Magnetic moments of Li2FeGe2O6 (Fdd2)

The starting structure is that of Na2ZnSi2O6 (Fdd2), with Zn replaced by Fe, Na replaced by Li, and Si replaced by Ge.

VASP relaxed the atoms and the lattice in PBE+U, with PBE PAW potentials (Li_sv, O, Fe_pv, Ge_d), a 520 eV cutoff, Gaussian smearing of 0.05 eV, U = 5.3 eV on Fe d and 4×4×4 k-points along the computed cell's own vectors. r2SCAN was run once at that geometry, with no U, from the same starting spins. The spins are collinear and spin–orbit coupling is left out, so no moment has an orbital part. An atom's moment is the part within a sphere round it, so the atoms' moments needn't add up to the cell's. In a test, such moments on V to Ni lay typically 0.2 to 0.4 μB from measured ordered moments. In a test, a search of spin orders like the one below ended with antiparallel spins for three in four known antiferromagnets, and with parallel ones for seven in eight ferromagnets.

Computing times, on virtual CPUs of a shared server
Method | k-points | Work | Runs | Total CPU time
PBE+U (VASP) | 4×4×4 | 1 cell of 22 atoms, relaxed | 4 | 4.2 h
r2SCAN (VASP) | 4×4×4 | 1 cell of 22 atoms, fixed geometry | 1 | 52 min
A total includes any relaxation, mostly from another method's geometry, and further runs for band edges, spin states, other properties or references, whose cells and meshes can differ.

The PBE+U formation energy is against the pure elements, each relaxed by the same method but with no U on Fe. It includes the fitted corrections of Wang et al. (2021) that the Materials Project uses: −0.687 eV for each O and −2.256 eV for each Fe. In a test on known compounds, such values lay typically 0.05 eV per atom from measured enthalpies, and over 0.18 in one case of ten. It doesn't show whether the crystal is stable against other compounds.

Net spin moment of the 22-atom cell: PBE+U gives 8.00 μB, r2SCAN gives 8.00 μB
Formation energy: PBE+U gives −2.140 eV/atom
Volume: PBE+U gives 12.91 Å³ per atom

In PBE+U the state given has parallel spins, and a gap at the computed k-points. Its spins started with sizes of 5 μB on Fe. The crystal was first relaxed from a start with parallel spins, and one other pattern of signs was then tried at that geometry. The first state is the one given. The other had antiparallel spins that cancel, and lay within 1 meV per atom of Fe of it, above or below. So small a difference leaves the true order open. The relaxation kept the symmetry of the atoms and their starting spins. Any distortions of under 0.02 Å were then averaged out.

The crystal is orthorhombic (Fdd2). Its 22-atom cell in fractional coordinates:
a, b, c = 5.371, 5.371, 10.562 Å; α, β, γ = 104.9°, 75.1°, 90.64°
Li 0.6758 0.3979 0.1718
Li 0.3979 0.6758 0.8282
Li 0.9761 0.5976 0.6718
Li 0.5976 0.9761 0.3282
O 0.1541 0.7052 0.9993
O 0.7052 0.1541 0.0007
O 0.4559 0.9034 0.4993
O 0.9034 0.4559 0.5007
O 0.9986 0.9995 0.2809
O 0.9995 0.9986 0.7191
O 0.4686 0.0295 0.7809
O 0.0295 0.4686 0.2191
O 0.5219 0.733 0.1673
O 0.733 0.5219 0.8327
O 0.4392 0.3157 0.3327
O 0.3157 0.4392 0.6673
Fe 0.7933 0.7933 0
Fe 0.5433 0.5433 0.5
Ge 0.1983 0.7266 0.1596
Ge 0.7266 0.1983 0.8404
Ge 0.317 0.1078 0.6596
Ge 0.1078 0.317 0.3404

Spin moments in μB, in the same order of atoms:
PBE+U: 0.00 0.00 0.00 0.00 0.03 0.03 0.03 0.03 0.00 0.00 0.00 0.00 0.03 0.03 0.03 0.03 3.72 3.72 0.01 0.01 0.01 0.01
r2SCAN: 0.00 0.00 0.00 0.00 0.06 0.06 0.06 0.06 0.00 0.00 0.00 0.00 0.05 0.05 0.05 0.05 3.59 3.59 0.01 0.01 0.01 0.01